Relaxed structures: In5P4As

Films of In5P4As with (100) faces were cut to different thicknesses. Each has the bulk's composition, and bare surfaces. Indices refer to the conventional cell of the ordered crystal (I-4m2). On the cubic axes of the simpler crystal in which P and As aren't told apart, (100) is of the type {110}. The in-plane lattice was held at the bulk's, and all atoms relaxed.

The (100) surface of In5P4As (I-4m2), 4.2 Å film, relaxed in PBE (VASP):
20
Lattice="4.2488 0 0 0 29.9757 0 0 0 15.1244" pbc="T T F"
As 0 7.29 5.988
P 0 13.218 6.348
P 0 19.364 6.293
P 0 25.166 6.306
P 0 1.318 6.374
In 2.124 6.191 7.093
In 2.124 18.27 7.19
In 2.124 0.244 7.283
In 2.124 12.174 7.295
In 2.124 24.161 7.313
In 0 9.173 7.811
In 0 15.232 7.841
In 0 27.162 7.83
In 0 3.282 7.934
In 0 21.179 8.031
P 2.124 4.376 8.831
P 2.124 10.178 8.818
P 2.124 16.306 8.75
P 2.124 28.206 8.776
As 2.124 22.278 9.137

The (100) surface of In5P4As (I-4m2), 6.4 Å film, relaxed in PBE (VASP):
30
Lattice="4.2488 0 0 0 29.9757 0 0 0 17.2488" pbc="T T F"
As 0 7.535 6.181
P 0 1.525 6.295
P 0 13.484 6.296
P 0 19.417 6.295
P 0 25.585 6.293
In 2.124 24.287 6.838
In 2.124 0.24 6.863
In 2.124 6.15 6.854
In 2.124 12.2 6.871
In 2.124 18.129 6.864
In 0 2.748 8.624
P 2.124 4.27 8.624
In 0 8.762 8.624
P 2.124 10.296 8.624
In 0 14.711 8.624
P 2.124 16.233 8.624
In 0 20.639 8.624
As 2.124 22.285 8.624
In 0 26.8 8.624
P 2.124 28.32 8.624
In 2.124 0.24 10.385
In 2.124 6.15 10.395
In 2.124 12.2 10.378
In 2.124 18.129 10.385
In 2.124 24.287 10.411
P 0 1.525 10.954
P 0 13.484 10.952
P 0 19.417 10.953
P 0 25.585 10.956
As 0 7.535 11.068

The (100) surface of In5P4As (I-4m2), 8.5 Å film, relaxed in PBE (VASP):
40
Lattice="4.2488 0 0 0 29.9757 0 0 0 19.3732" pbc="T T F"
As 0 7.511 6.185
P 0 19.396 6.231
P 0 25.593 6.244
P 0 1.51 6.306
P 0 13.496 6.296
In 2.124 24.344 6.902
In 2.124 0.282 7.005
In 2.124 6.211 7.036
In 2.124 12.279 7.013
In 2.124 18.184 6.955
In 0 20.764 8.421
In 0 2.845 8.518
In 0 8.901 8.482
In 0 14.845 8.498
In 0 26.873 8.488
As 2.124 22.355 8.632
P 2.124 4.324 8.744
P 2.124 10.382 8.712
P 2.124 16.323 8.689
P 2.124 28.351 8.693
P 0 19.312 10.629
P 0 1.335 10.684
As 0 7.367 10.741
P 0 13.363 10.681
P 0 25.37 10.662
In 2.124 11.885 10.885
In 2.124 17.833 10.855
In 2.124 23.889 10.891
In 2.124 29.833 10.875
In 2.124 5.776 10.952
In 0 21.199 12.337
In 0 3.197 12.418
In 0 15.27 12.368
In 0 27.267 12.361
In 0 9.356 12.472
P 2.124 4.408 13.142
P 2.124 10.605 13.129
P 2.124 16.498 13.067
P 2.124 28.484 13.078
As 2.124 22.499 13.188
